Relaxed structures: ScN

One point defect at a time was put into ScN: N vacancy; Sc vacancy; N interstitial. The perfect cell has 32 atoms. Its lattice was held, and the atoms relaxed.

A neutral N vacancy in ScN (Fm-3m), 32-atom cell, relaxed in r2SCAN (VASP):
{"group": "Im-3m", "cell": {"a": 9.02}, "sites": [["N", "6b", 0, 0, 0.5], ["N", "24h", 0, 0.249, 0.249], ["Sc", "8c", 0.25, 0.25, 0.25], ["Sc", "12d", 0, 0.25, 0.5], ["Sc", "12e", 0, 0, 0.2581]]}

A neutral Sc vacancy in ScN (Fm-3m), 32-atom cell, relaxed in r2SCAN (VASP):
{"group": "Im-3m", "cell": {"a": 9.02}, "sites": [["N", "8c", 0.25, 0.25, 0.25], ["N", "12d", 0, 0.25, 0.5], ["N", "12e", 0, 0, 0.2642], ["Sc", "6b", 0, 0, 0.5], ["Sc", "24h", 0, 0.2467, 0.2467]]}

A neutral N interstitial in ScN (Fm-3m), 32-atom cell, relaxed in r2SCAN (VASP):
{"group": "I4/mmm", "cell": {"a": 9.02, "c": 9.02}, "sites": [["N", "2b", 0, 0, 0.5], ["N", "4c", 0, 0.5, 0], ["N", "4e", 0, 0, 0.069], ["N", "8h", 0.2462, 0.2462, 0], ["N", "16n", 0, 0.2542, 0.2566], ["Sc", "4d", 0, 0.5, 0.25], ["Sc", "4e", 0, 0, 0.2775], ["Sc", "8f", 0.25, 0.25, 0.25], ["Sc", "8i", 0, 0.2501, 0], ["Sc", "8j", 0, 0.2559, 0.5]]}

A neutral N interstitial in ScN (Fm-3m), 32-atom cell, relaxed in PBEsol (Quantum ESPRESSO):
{"group": "I4/mmm", "cell": {"a": 8.93, "c": 8.93}, "sites": [["N", "2b", 0, 0, 0.5], ["N", "4c", 0, 0.5, 0], ["N", "4e", 0, 0, 0.0692], ["N", "8h", 0.2464, 0.2464, 0], ["N", "16n", 0, 0.254, 0.2563], ["Sc", "4d", 0, 0.5, 0.25], ["Sc", "4e", 0, 0, 0.2777], ["Sc", "8f", 0.25, 0.25, 0.25], ["Sc", "8i", 0, 0.2508, 0], ["Sc", "8j", 0, 0.2555, 0.5]]}
